LaScYSbO6 (R3)

LaScYSbO6 was modelled from LaScBi2O6 (R3; itself made from ScBiO3 by substitution) by replacing Bi by Y, then replacing 50% of the Y by Sb in an ordered pattern.

The geometry is from PBE (VASP, 520 eV cutoff) under symmetry constraints. Single-point runs followed with the hybrid HSE06 (VASP). Values from the machine-learned potential SevenNet-0 follow a separate relaxation.

Computing times, on virtual CPUs of a shared server
Method | k-points | One run
PBE (VASP) | 5×5×5 | not given
MS2 (GPAW) | 5×5×5 | 52 min on 4 CPUs
HSE06 (VASP) | 3×3×3 | not given
SevenNet-0 | n/a | under 1 s on 1 CPU
One run is the wall time to compute the 10-atom cell from scratch, at fixed geometry with those k-points, plus any analysis of its bands, orbitals and charges, which differs between methods.

A machine-learned potential finds that this structure, once disturbed, distorts and gains at least 14 meV per atom. The HSE06 k-mesh misses a band edge, which was reached by a step of 0.09 eV along the PBE bands. In PBE, the valence edge lies off the points of symmetry and was only roughly located, which at times puts the hole mass 10% or more off.

Property | PBE | HSE06 | SevenNet-0
Band gap (eV) | 2.97 | 4.01 | n/a
Formation energy (eV/atom) | −2.853 | n/a | −2.869
Volume per atom (Å³) | 15.01 | n/a | 15.11
Harmonic-mean hole mass (m_e) | 4.08 | n/a | n/a

In PBE the gap is direct; the valence edge is mainly O p and Sb s.

At 0 K, PBE finds it unstable against strain.

The crystal is trigonal (R3). Its primitive cell in extended XYZ format, in Å:
10
Lattice="2.9454 1.7005 4.9947 -2.9454 1.7005 4.9947 0 -3.401 4.9947" pbc="T T T"
O 2.094 -0.128 8.348
O 0.789 -1.365 5.717
O 0.788 1.366 5.717
O -0.936 1.878 8.348
O -1.158 -1.75 8.348
O -1.577 -0.001 5.717
Sc 0 0 4.273
La 0 0 11.424
Sb 0 0 14.752
Y 0 0 7.419

La has 6 O at 2.30 to 2.62 Å; Y has 6 O at 2.29 to 2.32 Å; Sc has 6 O at 2.14 to 2.22 Å.